CaSnO2 (R3m)

CaSnO2 was built from BaHfO2 (R3m; itself made from GdO by substitution) by replacing Hf by Sn, then replacing Ba by Ca.

Method
PBE: plane-wave DFT (GPAW), gave the structure
PBE0@PBE: hybrid DFT (GPAW), at the PBE geometry
MACE-MPA-0: machine-learned potential, relaxed for itself
r2SCAN+rVV10: meta-GGA DFT (VASP), at the PBE geometry

Computing times, on virtual CPUs of a shared server
Method | k-points | One run
PBE (GPAW) | 7×7×7 | 96 s on 2 CPUs
r2SCAN+rVV10 (VASP) | 7×7×7 | not given
PBE0@PBE (GPAW) | 4×4×4 | 1.9 min on 2 CPUs
MACE-MPA-0 | n/a | under 1 s on 1 CPU
One run is the wall time to compute the 4-atom cell from scratch, at fixed geometry with those k-points, plus any analysis of its bands, orbitals and charges, which differs between methods.

A machine-learned potential finds that this structure, once disturbed, distorts and gains at least 100 meV per atom. The PBE0@PBE k-mesh misses a band edge, which was reached by a step of 0.36 eV along the PBE bands.

Structure
The crystal is trigonal (R3m). Its primitive cell in extended XYZ format, in Å:
4
Lattice="1.9726 3.4166 0 -1.9726 3.4166 0 0 -2.2777 5.1803" pbc="T T T"
O 0 4.555 2.809
O 0 2.278 0.753
Ca 0 0 0.092
Sn 0 2.278 2.821

Ca has 4 O at 2.37 to 2.46 Å; Sn has 4 O at 2.07 to 2.28 Å.

Properties
Method | Band gap (eV) | Formation energy (eV/atom) | Volume per atom (Å³)
PBE | 1.83 | −1.891 | 17.46
PBE0@PBE | 3.28 | n/a | n/a
MACE-MPA-0 | n/a | −2.044 | 17.16
r2SCAN+rVV10 | 2.03 | n/a | n/a

In PBE the gap is indirect; the valence edge is mainly O p and Sn s; the conduction edge is mainly Sn p and O p.

Stability
At 0 K, MACE-MPA-0 finds almost no stiffness against one strain.